Relaxed structures: TiN

In TiN, every N atom was replaced by C, P or As. Each began in the structure of TiN, and the atoms and the lattice relaxed within its symmetry.

TiP (Fm-3m), relaxed in PBEsol (VASP):
{"group": "Fm-3m", "cell": {"a": 4.932}, "sites": [["P", "4a", 0, 0, 0], ["Ti", "4b", 0, 0, 0.5]]}

TiP (Fm-3m), relaxed in LDA (SIESTA):
{"group": "Fm-3m", "cell": {"a": 4.897}, "sites": [["P", "4a", 0, 0, 0], ["Ti", "4b", 0, 0, 0.5]]}

TiAs (Fm-3m), unstable to distortion according to a learned potential, relaxed in PBEsol (VASP):
{"group": "Fm-3m", "cell": {"a": 5.126}, "sites": [["As", "4a", 0, 0, 0], ["Ti", "4b", 0, 0, 0.5]]}

TiAs (Fm-3m), unstable to distortion according to a learned potential, relaxed in LDA (Quantum ESPRESSO):
{"group": "Fm-3m", "cell": {"a": 5.081}, "sites": [["As", "4a", 0, 0, 0], ["Ti", "4b", 0, 0, 0.5]]}

TiAs (Fm-3m), unstable to distortion according to a learned potential, relaxed in r2SCAN+rVV10 (VASP):
{"group": "Fm-3m", "cell": {"a": 5.165}, "sites": [["As", "4a", 0, 0, 0], ["Ti", "4b", 0, 0, 0.5]]}

TiC (Fm-3m), held on the lattice of TiN, relaxed in PBEsol (VASP):
{"group": "Fm-3m", "cell": {"a": 4.206}, "sites": [["C", "4a", 0, 0, 0], ["Ti", "4b", 0, 0, 0.5]]}

TiC (Fm-3m), held on the lattice of TiN, relaxed in LDA (SIESTA):
{"group": "Fm-3m", "cell": {"a": 4.184}, "sites": [["C", "4a", 0, 0, 0], ["Ti", "4b", 0, 0, 0.5]]}
